Relaxed structures: Ta3WTi2C6

One point defect at a time was put into Ta3WTi2C6: C vacancy (next to 3 Ta and 3 Ti); W-on-Ti antisite; Ta vacancy (site 1 of 2). The perfect cell has 24 atoms. Its lattice was held, and the atoms relaxed.

A neutral C vacancy (next to 3 Ta and 3 Ti) in Ta3WTi2C6 (P-1), 24-atom cell, relaxed in r2SCAN:
23
Lattice="-1.779 -3.1153 5.0737 -1.779 3.1153 5.0737 -8.0874 1.5577 0.0038" pbc="T T T"
C -4.497 0.002 1.273
Ti -6.046 1.488 1.685
Ta -0.9 0.006 2.557
C -2.406 -1.558 2.973
C -2.4 1.556 2.977
Ti -3.916 0.01 3.354
C -5.358 1.565 3.782
Ta -6.887 -0.002 4.18
Ta -6.821 3.097 4.216
C -8.394 -1.556 4.682
C -8.36 1.552 4.676
W -1.81 -1.477 5.058
W -9.849 3.046 5.058
C -3.287 0.004 5.488
C -3.288 3.125 5.468
Ta -4.738 -1.572 5.922
Ta -4.713 1.583 5.924
Ti -7.803 1.614 6.782
C -9.241 0.002 7.17
C -9.222 3.105 7.187
Ta -10.755 1.546 7.645
Ti -5.623 0.007 8.541
C -7.145 1.549 8.863

A neutral C vacancy (next to 3 Ta and 3 Ti) in Ta3WTi2C6 (P-1), 24-atom cell, relaxed in PBEsol:
23
Lattice="-1.7684 -3.0974 5.045 -1.7684 3.0974 5.045 -8.0424 1.5487 0.0026" pbc="T T T"
C -4.477 0.001 1.271
Ti -6.007 1.481 1.68
Ta -0.893 0.004 2.54
C -2.397 -1.551 2.959
C -2.391 1.548 2.964
Ti -3.891 0.007 3.337
C -5.323 1.554 3.756
Ta -6.844 -0.001 4.154
Ta -6.789 3.086 4.192
C -8.343 -1.546 4.657
C -8.319 1.545 4.652
W -1.789 -1.49 5.036
W -9.8 3.046 5.037
C -3.268 3.106 5.435
C -3.264 0.002 5.45
Ta -4.711 -1.566 5.885
Ta -4.693 1.576 5.885
Ti -7.758 1.605 6.743
C -9.183 0.002 7.126
C -9.168 3.088 7.144
Ta -10.698 1.539 7.593
Ti -5.596 0.006 8.487
C -7.098 1.543 8.807

A neutral W-on-Ti antisite in Ta3WTi2C6 (P-1), 24-atom cell, relaxed in r2SCAN:
24
Lattice="-1.779 -3.1153 5.0737 -1.779 3.1153 5.0737 -8.0874 1.5577 0.0038" pbc="T T T"
C -4.49 0.004 1.277
Ti -5.997 1.562 1.682
Ta -0.909 0.002 2.55
C -2.399 -1.551 2.981
C -2.396 1.548 2.976
Ti -3.88 0.006 3.39
C -5.357 1.561 3.791
Ta -6.85 0.013 4.222
Ta -6.879 3.103 4.218
C -8.408 -1.555 4.671
C -8.336 1.558 4.671
W -9.86 0.116 5.089
W -1.787 1.455 5.076
C -3.311 -0.002 5.484
C -3.24 3.117 5.48
Ta -4.775 -1.543 5.938
Ta -4.772 1.536 5.938
C -6.299 -0.005 6.354
Ti -7.759 1.556 6.759
C -9.247 0.002 7.176
C -9.249 3.114 7.176
Ta -10.748 1.558 7.608
W -5.654 -0.013 8.437
C -7.146 1.55 8.87

A neutral W-on-Ti antisite in Ta3WTi2C6 (P-1), 24-atom cell, relaxed in PBEsol:
24
Lattice="-1.7684 -3.0974 5.045 -1.7684 3.0974 5.045 -8.0424 1.5487 0.0026" pbc="T T T"
C -4.47 0.004 1.276
Ti -5.957 1.552 1.678
Ta -0.895 0 2.531
C -2.388 -1.541 2.966
C -2.385 1.539 2.962
Ti -3.857 0.005 3.367
C -5.323 1.55 3.764
Ta -6.813 0.01 4.197
Ta -6.841 3.087 4.197
C -8.362 -1.547 4.65
C -8.296 1.549 4.647
W -9.802 0.096 5.057
W -1.773 1.462 5.053
C -3.284 -0.002 5.449
C -3.22 3.099 5.444
Ta -4.747 -1.537 5.9
Ta -4.749 1.531 5.901
C -6.266 -0.004 6.321
Ti -7.716 1.548 6.723
C -9.19 0.002 7.131
C -9.189 3.096 7.131
Ta -10.691 1.549 7.565
W -5.631 -0.007 8.389
C -7.102 1.544 8.812

A neutral Ta vacancy (site 1 of 2) in Ta3WTi2C6 (P-1), 24-atom cell, relaxed in r2SCAN:
23
Lattice="-1.779 -3.1153 5.0737 -1.779 3.1153 5.0737 -8.0874 1.5577 0.0038" pbc="T T T"
C -4.463 0.002 1.345
Ti -5.977 1.554 1.719
Ta -8.919 1.59 2.567
C -2.384 -1.563 2.972
C -2.371 1.56 2.986
Ti -3.862 0.011 3.395
C -5.329 -1.512 3.801
C -5.319 1.513 3.799
Ta -6.892 0.015 4.227
C -8.419 -1.542 4.676
C -8.404 1.548 4.679
W -1.896 -1.583 5.044
W -9.713 3.103 5.066
C -3.264 -0.001 5.49
C -3.273 3.118 5.477
Ta -4.873 -1.585 5.873
Ta -4.789 1.589 5.899
C -6.296 0.001 6.361
Ti -7.751 1.568 6.784
C -9.282 -0.001 7.108
C -9.234 3.114 7.174
Ta -10.716 1.516 7.629
Ti -5.761 0.007 8.454

A neutral Ta vacancy (site 1 of 2) in Ta3WTi2C6 (P-1), 24-atom cell, relaxed in PBEsol:
23
Lattice="-1.7684 -3.0974 5.045 -1.7684 3.0974 5.045 -8.0424 1.5487 0.0026" pbc="T T T"
C -4.452 0.002 1.327
Ti -5.943 1.545 1.706
Ta -8.874 1.576 2.547
C -2.377 -1.553 2.957
C -2.37 1.551 2.968
Ti -3.839 0.007 3.376
C -5.303 -1.511 3.774
C -5.296 1.512 3.773
Ta -6.849 0.01 4.202
C -8.358 -1.54 4.65
C -8.352 1.544 4.653
W -1.859 -1.569 5.019
W -9.687 3.091 5.039
C -3.25 3.096 5.443
C -3.247 0 5.452
Ta -4.828 -1.574 5.849
Ta -4.766 1.576 5.868
C -6.262 0.002 6.329
Ti -7.71 1.558 6.743
C -9.217 -0.001 7.08
C -9.18 3.096 7.131
Ta -10.66 1.515 7.582
Ti -5.715 0.006 8.407
